Relaxed structures: CuSiO3

In CuSiO3, one Cu atom in 6 was replaced by Mo or Pt. All runs used one cell of 30 atoms, in which the atoms and the lattice relaxed.

Mo substituting for Cu in CuSiO3 (Pmma), 1 in 6, spin-polarized, not the ground state, relaxed in r2SCAN+rVV10:
{"group": "P-1", "cell": {"a": 5.454, "b": 7.342, "c": 8.771, "alpha": 89.41, "beta": 89.19, "gamma": 81.93}, "sites": [["Cu", "1b", 0, 0, 0.5], ["Cu", "2i", 0.3207, 0.6672, 0.994], ["Cu", "2i", 0.3353, 0.6672, 0.4962], ["Mo", "1a", 0, 0, 0], ["O", "2i", 0.0066, 0.2488, 0.9059], ["O", "2i", 0.0325, 0.7668, 0.3976], ["O", "2i", 0.0647, 0.5358, 0.7381], ["O", "2i", 0.2652, 0.1351, 0.2637], ["O", "2i", 0.3118, 0.9055, 0.5873], ["O", "2i", 0.3207, 0.9137, 0.8927], ["O", "2i", 0.3523, 0.4255, 0.4145], ["O", "2i", 0.3646, 0.4319, 0.1072], ["O", "2i", 0.4047, 0.2016, 0.7333], ["Si", "2i", 0.1144, 0.3083, 0.7411], ["Si", "2i", 0.2309, 0.3659, 0.2586], ["Si", "2i", 0.447, 0.973, 0.7339]]}

Mo substituting for Cu in CuSiO3 (Pmma), 1 in 6, spin-polarized, not the ground state, relaxed in rVV10:
{"group": "P-1", "cell": {"a": 5.54, "b": 7.458, "c": 8.898, "alpha": 89.66, "beta": 89.63, "gamma": 81.87}, "sites": [["Cu", "1b", 0, 0, 0.5], ["Cu", "2i", 0.3229, 0.6694, 0.0036], ["Cu", "2i", 0.3338, 0.6658, 0.5014], ["Mo", "1a", 0, 0, 0], ["O", "2i", 0.0011, 0.7575, 0.9009], ["O", "2i", 0.0245, 0.7619, 0.5963], ["O", "2i", 0.062, 0.5342, 0.2529], ["O", "2i", 0.2676, 0.1359, 0.7468], ["O", "2i", 0.3147, 0.9061, 0.4111], ["O", "2i", 0.3164, 0.915, 0.1058], ["O", "2i", 0.3545, 0.4263, 0.5917], ["O", "2i", 0.3624, 0.4303, 0.8989], ["O", "2i", 0.4028, 0.2007, 0.2588], ["Si", "2i", 0.1135, 0.3078, 0.2574], ["Si", "2i", 0.2323, 0.3666, 0.7485], ["Si", "2i", 0.4458, 0.9728, 0.2614]]}

Pt substituting for Cu in CuSiO3 (Pmma), 1 in 6, spin-polarized, not the ground state, relaxed in r2SCAN+rVV10:
{"group": "P-1", "cell": {"a": 5.498, "b": 7.404, "c": 8.611, "alpha": 87.66, "beta": 86.87, "gamma": 81.69}, "sites": [["Cu", "1b", 0, 0, 0.5], ["Cu", "2i", 0.3348, 0.6679, 0.4983], ["Cu", "2i", 0.3354, 0.6601, 0.9974], ["O", "2i", 0.0142, 0.743, 0.0861], ["O", "2i", 0.0391, 0.7697, 0.3978], ["O", "2i", 0.0602, 0.5298, 0.7287], ["O", "2i", 0.275, 0.1394, 0.2777], ["O", "2i", 0.3, 0.901, 0.5931], ["O", "2i", 0.3306, 0.8993, 0.9056], ["O", "2i", 0.357, 0.4286, 0.103], ["O", "2i", 0.3579, 0.431, 0.4142], ["O", "2i", 0.3891, 0.1936, 0.7339], ["Pt", "1a", 0, 0, 0], ["Si", "2i", 0.1025, 0.3026, 0.7411], ["Si", "2i", 0.229, 0.3653, 0.2662], ["Si", "2i", 0.4386, 0.9665, 0.7367]]}

Pt substituting for Cu in CuSiO3 (Pmma), 1 in 6, spin-polarized, not the ground state, relaxed in rVV10:
{"group": "P-1", "cell": {"a": 5.601, "b": 7.537, "c": 8.712, "alpha": 88.18, "beta": 87.58, "gamma": 81.39}, "sites": [["Cu", "1b", 0, 0, 0.5], ["Cu", "2i", 0.3346, 0.6595, 0.9966], ["Cu", "2i", 0.3359, 0.6683, 0.4972], ["O", "2i", 0.0122, 0.7431, 0.0824], ["O", "2i", 0.0413, 0.7708, 0.3948], ["O", "2i", 0.0562, 0.5272, 0.7333], ["O", "2i", 0.2789, 0.142, 0.2728], ["O", "2i", 0.3016, 0.9015, 0.5924], ["O", "2i", 0.3291, 0.8988, 0.9064], ["O", "2i", 0.3548, 0.4297, 0.4162], ["O", "2i", 0.3592, 0.4301, 0.1033], ["O", "2i", 0.3851, 0.1912, 0.7382], ["Pt", "1a", 0, 0, 0], ["Si", "2i", 0.1005, 0.3012, 0.7446], ["Si", "2i", 0.231, 0.3668, 0.2641], ["Si", "2i", 0.4368, 0.9652, 0.739]]}
